Relaxed structures: Sn4SeS3

The S and Se atoms of Sn4SeS3 were arranged in different patterns on the sites that they share. All patterns used one cell of 16 atoms with 8 of these sites, and the atoms and the lattice relaxed.

Sn4SeS3 (Cm), Cm order with 50% unlike pairs, relaxed in r2SCAN+rVV10 (VASP):
{"group": "Cm", "cell": {"a": 8.656, "b": 8.096, "c": 6.197, "beta": 112.99}, "sites": [["S", "2a", 0.454, 0.5, 0.2974], ["S", "4b", 0.2981, 0.2516, 0.6985], ["Se", "2a", 0.4343, 0, 0.2948], ["Sn", "2a", 0.1147, 0, 0.7564], ["Sn", "2a", 0.1187, 0.5, 0.7725], ["Sn", "4b", 0.1411, 0.2443, 0.2409]]}

Sn4SeS3 (Cm), Cm order with 50% unlike pairs, relaxed in rev-vdW-DF2 (VASP):
{"group": "Cm", "cell": {"a": 8.474, "b": 8.229, "c": 6.232, "beta": 112.81}, "sites": [["S", "2a", 0.4474, 0.5, 0.2914], ["S", "4b", 0.3022, 0.2514, 0.7035], ["Se", "2a", 0.4327, 0, 0.2901], ["Sn", "2a", 0.1011, 0, 0.7493], ["Sn", "2a", 0.1098, 0.5, 0.7701], ["Sn", "4b", 0.1523, 0.2436, 0.246]]}

Sn4SeS3 (P-1), relaxed in r2SCAN+rVV10 (VASP):
{"group": "P-1", "cell": {"a": 7.258, "b": 7.259, "c": 8.616, "alpha": 74.86, "beta": 74.87, "gamma": 67.86}, "sites": [["S", "2i", 0.0251, 0.2756, 0.6753], ["S", "2i", 0.4708, 0.2233, 0.3315], ["S", "2i", 0.4768, 0.2246, 0.8197], ["Se", "2i", 0.0218, 0.2692, 0.1676], ["Sn", "2i", 0.2478, 0.9962, 0.8883], ["Sn", "2i", 0.2494, 0.9877, 0.3997], ["Sn", "2i", 0.2586, 0.509, 0.1108], ["Sn", "2i", 0.26, 0.4978, 0.6035]]}

Sn4SeS3 (P-1), relaxed in rev-vdW-DF2 (VASP):
{"group": "P-1", "cell": {"a": 7.319, "b": 7.322, "c": 8.395, "alpha": 75.45, "beta": 75.48, "gamma": 68.56}, "sites": [["S", "2i", 0.0219, 0.2732, 0.6748], ["S", "2i", 0.4716, 0.2246, 0.3336], ["S", "2i", 0.4797, 0.2275, 0.8221], ["Se", "2i", 0.0178, 0.2654, 0.1694], ["Sn", "2i", 0.2516, 0.0005, 0.9024], ["Sn", "2i", 0.253, 0.9874, 0.4133], ["Sn", "2i", 0.2547, 0.5055, 0.0979], ["Sn", "2i", 0.2578, 0.4918, 0.589]]}

Sn4SeS3 (Cm), Cm order with 40% unlike pairs, relaxed in r2SCAN+rVV10 (VASP):
{"group": "Cm", "cell": {"a": 12.058, "b": 8.108, "c": 4.302, "beta": 108.42}, "sites": [["S", "2a", 0.2743, 0, 0.6588], ["S", "4b", 0.4718, 0.2493, 0.3556], ["Se", "2a", 0.2678, 0.5, 0.6685], ["Sn", "2a", 0.0028, 0.5, 0.7908], ["Sn", "2a", 0.0059, 0, 0.7849], ["Sn", "4b", 0.2437, 0.2434, 0.2123]]}

Sn4SeS3 (Cm), Cm order with 40% unlike pairs, relaxed in rev-vdW-DF2 (VASP):
{"group": "Cm", "cell": {"a": 12.137, "b": 8.255, "c": 4.184, "beta": 107.99}, "sites": [["S", "2a", 0.2731, 0, 0.6677], ["S", "4b", 0.4743, 0.2497, 0.3571], ["Se", "2a", 0.2635, 0.5, 0.6644], ["Sn", "2a", 0.0003, 0.5, 0.8226], ["Sn", "2a", 0.001, 0, 0.8165], ["Sn", "4b", 0.2476, 0.2416, 0.1768]]}

Sn4SeS3 (Pm), relaxed in r2SCAN+rVV10 (VASP):
{"group": "Pm", "cell": {"a": 6.034, "b": 4.054, "c": 8.592, "beta": 108.42}, "sites": [["S", "1a", 0.6972, 0, 0.6681], ["S", "1b", 0.3046, 0.5, 0.3239], ["S", "1b", 0.3055, 0.5, 0.8208], ["Se", "1a", 0.7141, 0, 0.1678], ["Sn", "1a", 0.2362, 0, 0.1066], ["Sn", "1a", 0.2426, 0, 0.6047], ["Sn", "1b", 0.7596, 0.5, 0.8867], ["Sn", "1b", 0.7615, 0.5, 0.402]]}

Sn4SeS3 (Pm), relaxed in rev-vdW-DF2 (VASP):
{"group": "Pm", "cell": {"a": 6.07, "b": 4.126, "c": 8.37, "beta": 107.98}, "sites": [["S", "1a", 0.7002, 0, 0.6648], ["S", "1b", 0.2997, 0.5, 0.3223], ["S", "1b", 0.2997, 0.5, 0.8203], ["Se", "1a", 0.7221, 0, 0.1682], ["Sn", "1a", 0.2461, 0, 0.0911], ["Sn", "1a", 0.2474, 0, 0.5895], ["Sn", "1b", 0.7527, 0.5, 0.9036], ["Sn", "1b", 0.7534, 0.5, 0.4207]]}
